Relaxed structures: Mg2AgGa8

One point defect at a time was put into Mg2AgGa8: Ga-on-Mg antisite; Ga vacancy (site 2 of 3); Ag-on-Ga antisite (site 2 of 3). The perfect cell has 33 atoms. Its lattice was held, and the atoms relaxed.

Mg2AgGa8 (P4/mmm), relaxed in r2SCAN:
{"group": "P4/mmm", "cell": {"a": 4.098, "c": 11.965}, "sites": [["Ag", "1a", 0, 0, 0], ["Ga", "2e", 0, 0.5, 0.5], ["Ga", "2h", 0.5, 0.5, 0.3157], ["Ga", "4i", 0, 0.5, 0.1496], ["Mg", "2g", 0, 0, 0.3288]]}

Mg2AgGa8 (P4/mmm), relaxed in PBEsol:
{"group": "P4/mmm", "cell": {"a": 4.123, "c": 11.739}, "sites": [["Ag", "1a", 0, 0, 0], ["Ga", "2e", 0, 0.5, 0.5], ["Ga", "2h", 0.5, 0.5, 0.3152], ["Ga", "4i", 0, 0.5, 0.1461], ["Mg", "2g", 0, 0, 0.3263]]}

A neutral Ga-on-Mg antisite in Mg2AgGa8 (P4/mmm), 33-atom cell, relaxed in r2SCAN:
{"group": "Cmm2", "cell": {"a": 5.796, "b": 17.387, "c": 11.965}, "sites": [["Ag", "2a", 0, 0, 0.9988], ["Ag", "4e", 0, 0.3366, 0.9997], ["Ga", "2a", 0, 0, 0.3343], ["Ga", "2b", 0, 0.5, 0.3168], ["Ga", "2b", 0, 0.5, 0.6841], ["Ga", "4c", 0.25, 0.25, 0.1454], ["Ga", "4c", 0.25, 0.25, 0.5012], ["Ga", "4c", 0.25, 0.25, 0.8535], ["Ga", "4e", 0, 0.1655, 0.3139], ["Ga", "4e", 0, 0.1673, 0.6871], ["Ga", "8f", 0.2465, 0.0817, 0.1514], ["Ga", "8f", 0.2485, 0.0836, 0.4987], ["Ga", "8f", 0.2494, 0.083, 0.8487], ["Mg", "2a", 0, 0, 0.6704], ["Mg", "4e", 0, 0.3322, 0.3273], ["Mg", "4e", 0, 0.3331, 0.672]]}

A neutral Ga-on-Mg antisite in Mg2AgGa8 (P4/mmm), 33-atom cell, relaxed in PBEsol:
{"group": "Cmm2", "cell": {"a": 5.831, "b": 17.492, "c": 11.739}, "sites": [["Ag", "2a", 0, 0, 0.9976], ["Ag", "4e", 0, 0.3372, 0.0007], ["Ga", "2a", 0, 0, 0.3328], ["Ga", "2b", 0, 0.5, 0.3164], ["Ga", "2b", 0, 0.5, 0.681], ["Ga", "4c", 0.25, 0.25, 0.1423], ["Ga", "4c", 0.25, 0.25, 0.5006], ["Ga", "4c", 0.25, 0.25, 0.8581], ["Ga", "4e", 0, 0.1662, 0.3142], ["Ga", "4e", 0, 0.1673, 0.6874], ["Ga", "8f", 0.2451, 0.0816, 0.1487], ["Ga", "8f", 0.2483, 0.0841, 0.4989], ["Ga", "8f", 0.249, 0.4172, 0.8512], ["Mg", "2a", 0, 0, 0.6723], ["Mg", "4e", 0, 0.3326, 0.6743], ["Mg", "4e", 0, 0.3327, 0.3246]]}

A neutral Ga vacancy (site 2 of 3) in Mg2AgGa8 (P4/mmm), 33-atom cell, relaxed in r2SCAN:
{"group": "Cmm2", "cell": {"a": 5.796, "b": 17.387, "c": 11.965}, "sites": [["Ag", "2a", 0, 0, 0.9961], ["Ag", "4e", 0, 0.3277, 0.0008], ["Ga", "2b", 0, 0.5, 0.6967], ["Ga", "4c", 0.25, 0.25, 0.1548], ["Ga", "4c", 0.25, 0.25, 0.4914], ["Ga", "4c", 0.25, 0.25, 0.8446], ["Ga", "4e", 0, 0.1653, 0.6765], ["Ga", "4e", 0, 0.1668, 0.3153], ["Ga", "8f", 0.2421, 0.4197, 0.1472], ["Ga", "8f", 0.247, 0.4202, 0.5048], ["Ga", "8f", 0.2499, 0.0872, 0.8537], ["Mg", "2a", 0, 0, 0.3283], ["Mg", "2a", 0, 0, 0.6807], ["Mg", "4e", 0, 0.3315, 0.6678], ["Mg", "4e", 0, 0.346, 0.3288]]}

A neutral Ga vacancy (site 2 of 3) in Mg2AgGa8 (P4/mmm), 33-atom cell, relaxed in PBEsol:
{"group": "Cmm2", "cell": {"a": 5.831, "b": 17.492, "c": 11.739}, "sites": [["Ag", "2a", 0, 0, 0.9907], ["Ag", "4e", 0, 0.3257, 0.0034], ["Ga", "2b", 0, 0.5, 0.6952], ["Ga", "4c", 0.25, 0.25, 0.157], ["Ga", "4c", 0.25, 0.25, 0.4878], ["Ga", "4c", 0.25, 0.25, 0.8478], ["Ga", "4e", 0, 0.1655, 0.6781], ["Ga", "4e", 0, 0.1662, 0.3164], ["Ga", "8f", 0.2444, 0.4202, 0.1411], ["Ga", "8f", 0.2454, 0.4116, 0.857], ["Ga", "8f", 0.2493, 0.0794, 0.5062], ["Mg", "2a", 0, 0, 0.3252], ["Mg", "2a", 0, 0, 0.6871], ["Mg", "4e", 0, 0.3306, 0.6675], ["Mg", "4e", 0, 0.3503, 0.3267]]}

A neutral Ag-on-Ga antisite (site 2 of 3) in Mg2AgGa8 (P4/mmm), 33-atom cell, relaxed in r2SCAN:
{"group": "Cmm2", "cell": {"a": 5.796, "b": 17.387, "c": 11.965}, "sites": [["Ag", "2a", 0, 0, 0.9996], ["Ag", "2b", 0, 0.5, 0.314], ["Ag", "4e", 0, 0.3324, 0.0004], ["Ga", "2b", 0, 0.5, 0.6901], ["Ga", "4c", 0.25, 0.25, 0.151], ["Ga", "4c", 0.25, 0.25, 0.4996], ["Ga", "4c", 0.25, 0.25, 0.849], ["Ga", "4e", 0, 0.1672, 0.3178], ["Ga", "4e", 0, 0.1672, 0.6837], ["Ga", "8f", 0.2481, 0.4182, 0.4994], ["Ga", "8f", 0.2484, 0.0839, 0.1489], ["Ga", "8f", 0.2487, 0.0841, 0.8513], ["Mg", "2a", 0, 0, 0.327], ["Mg", "2a", 0, 0, 0.671], ["Mg", "4e", 0, 0.3338, 0.3288], ["Mg", "4e", 0, 0.3344, 0.6698]]}

A neutral Ag-on-Ga antisite (site 2 of 3) in Mg2AgGa8 (P4/mmm), 33-atom cell, relaxed in PBEsol:
{"group": "Cmm2", "cell": {"a": 5.831, "b": 17.492, "c": 11.739}, "sites": [["Ag", "2a", 0, 0, 0.9984], ["Ag", "2b", 0, 0.5, 0.3114], ["Ag", "4e", 0, 0.3321, 0.0015], ["Ga", "2b", 0, 0.5, 0.69], ["Ga", "4c", 0.25, 0.25, 0.1489], ["Ga", "4c", 0.25, 0.25, 0.4988], ["Ga", "4c", 0.25, 0.25, 0.8526], ["Ga", "4e", 0, 0.1672, 0.6834], ["Ga", "4e", 0, 0.1674, 0.318], ["Ga", "8f", 0.2474, 0.0836, 0.1456], ["Ga", "8f", 0.2478, 0.4186, 0.4993], ["Ga", "8f", 0.2489, 0.0848, 0.8546], ["Mg", "2a", 0, 0, 0.3251], ["Mg", "2a", 0, 0, 0.6743], ["Mg", "4e", 0, 0.3342, 0.6717], ["Mg", "4e", 0, 0.3349, 0.3265]]}
